Relaxed structures: Al3BN4

Biaxial strain was applied to Al3BN4 in the (001) plane. Positive strain is tensile. The atoms and the rest of the lattice relaxed, so that the only stress is the imposed one.

Al3BN4 (P-43m), +1.2% biaxial strain in the (001) plane, relaxed in PBEsol (VASP):
{"group": "P-42m", "cell": {"a": 4.246, "c": 4.145}, "sites": [["Al", "1c", 0, 0, 0.5], ["Al", "2e", 0, 0.5, 0], ["B", "1b", 0.5, 0.5, 0.5], ["N", "4n", 0.2729, 0.2729, 0.7268]]}

Al3BN4 (P-43m), +2.4% biaxial strain in the (001) plane, relaxed in PBEsol (VASP):
{"group": "P-42m", "cell": {"a": 4.296, "c": 4.091}, "sites": [["Al", "1c", 0, 0, 0.5], ["Al", "2e", 0, 0.5, 0], ["B", "1b", 0.5, 0.5, 0.5], ["N", "4n", 0.2727, 0.2727, 0.7266]]}

Al3BN4 (P-43m), +2.4% biaxial strain in the (001) plane, relaxed in r2SCAN (GPAW):
{"group": "P-42m", "cell": {"a": 4.299, "c": 4.1}, "sites": [["Al", "1c", 0, 0, 0.5], ["Al", "2e", 0, 0.5, 0], ["B", "1b", 0.5, 0.5, 0.5], ["N", "4n", 0.2713, 0.2713, 0.728]]}

Al3BN4 (P-43m), +3.6% biaxial strain in the (001) plane, relaxed in PBEsol (VASP):
{"group": "P-42m", "cell": {"a": 4.347, "c": 4.034}, "sites": [["Al", "1c", 0, 0, 0.5], ["Al", "2e", 0, 0.5, 0], ["B", "1b", 0.5, 0.5, 0.5], ["N", "4n", 0.2725, 0.2725, 0.7264]]}

Al3BN4 (P-43m), +3.6% biaxial strain in the (001) plane, relaxed in r2SCAN (GPAW):
{"group": "P-42m", "cell": {"a": 4.35, "c": 4.046}, "sites": [["Al", "1c", 0, 0, 0.5], ["Al", "2e", 0, 0.5, 0], ["B", "1b", 0.5, 0.5, 0.5], ["N", "4n", 0.2711, 0.2711, 0.7279]]}

Al3BN4 (P-43m), +3.6% biaxial strain in the (001) plane, other dimensions held, relaxed in PBEsol (VASP):
{"group": "P-42m", "cell": {"a": 4.347, "c": 4.196}, "sites": [["Al", "1c", 0, 0, 0.5], ["Al", "2e", 0, 0.5, 0], ["B", "1b", 0.5, 0.5, 0.5], ["N", "4n", 0.2724, 0.2724, 0.7272]]}

Al3BN4 (P-43m), +3.6% biaxial strain in the (001) plane, other dimensions held, relaxed in r2SCAN (GPAW):
{"group": "P-42m", "cell": {"a": 4.35, "c": 4.199}, "sites": [["Al", "1c", 0, 0, 0.5], ["Al", "2e", 0, 0.5, 0], ["B", "1b", 0.5, 0.5, 0.5], ["N", "4n", 0.2709, 0.2709, 0.7287]]}
